Relaxed structures: BaZrO3

The crystal structure of BaZrO3 was changed from I4/mcm to Pm-3m or P4/mbm. The composition was held, and the atoms and the lattice relaxed within each structure's symmetry.

BaZrO3 (I4/mcm), relaxed in BLYP (Quantum ESPRESSO):
{"group": "I4/mcm", "cell": {"a": 6.045, "c": 8.552}, "sites": [["Ba", "4b", 0, 0.5, 0.25], ["O", "4a", 0, 0, 0.25], ["O", "8h", 0.2425, 0.2575, 0], ["Zr", "4c", 0, 0, 0]]}

BaZrO3 (Pm-3m), started as P4/mbm, relaxed in BLYP (Quantum ESPRESSO):
{"group": "Pm-3m", "cell": {"a": 4.276}, "sites": [["Ba", "1a", 0, 0, 0], ["O", "3c", 0, 0.5, 0.5], ["Zr", "1b", 0.5, 0.5, 0.5]]}
